Computed properties of MgGeZn2O4 (I-42m)

This crystal was built from MgCdZn2O4 (I-42m) by replacing Cd by Ge.

Structure relaxed by PBEsol in the program Quantum ESPRESSO. Relaxed separately: the machine-learned potential MACE-MPA-0 and r2SCAN (VASP).

Computing times, on virtual CPUs of a shared AMD EPYC server
Method | k-points | One run
PBEsol (Quantum ESPRESSO) | 11×11×11 | 2.7 min on 8 CPUs
TM (VASP) | 11×11×11 | not given
r2SCAN (VASP) | 11×11×11 | not given
MACE-MPA-0 | n/a | under 1 s on 1 CPU
One run is the wall time to compute the 8-atom cell from scratch, at fixed geometry with those k-points, plus any analysis of its bands, orbitals and charges, which differs between methods.

A machine-learned potential finds that this structure, once disturbed, distorts and gains at least 20 meV per atom.

data_MgGeZn2O4
_symmetry_space_group_name_H-M 'I-42m'
_symmetry_Int_Tables_number 121
_cell_length_a 4.704
_cell_length_b 4.704
_cell_length_c 9.205
_cell_angle_alpha 90
_cell_angle_beta 90
_cell_angle_gamma 90
loop_
_atom_site_label
_atom_site_fract_x
_atom_site_fract_y
_atom_site_fract_z
O1 0.2645 0.2645 0.3689
Mg1 0 0 0
Zn1 0 0.5 0.25
Ge1 0 0 0.5

Mg has 4 O at 1.98 Å; Zn has 4 O at 1.99 Å; Ge has 4 O at 2.13 Å.

Method | Band gap (eV) | Formation energy (eV/atom) | Volume per atom (Å³)
PBEsol | 1.20 | −1.551 | 12.73
MACE-MPA-0 | n/a | −1.630 | 13.41
r2SCAN | 1.50 | −1.669 | 12.80

In PBEsol the gap is indirect; the valence edge is mainly O p and Ge s; the conduction edge is mainly Ge p and O p.

At 0 K, MACE-MPA-0 finds it unstable against strain.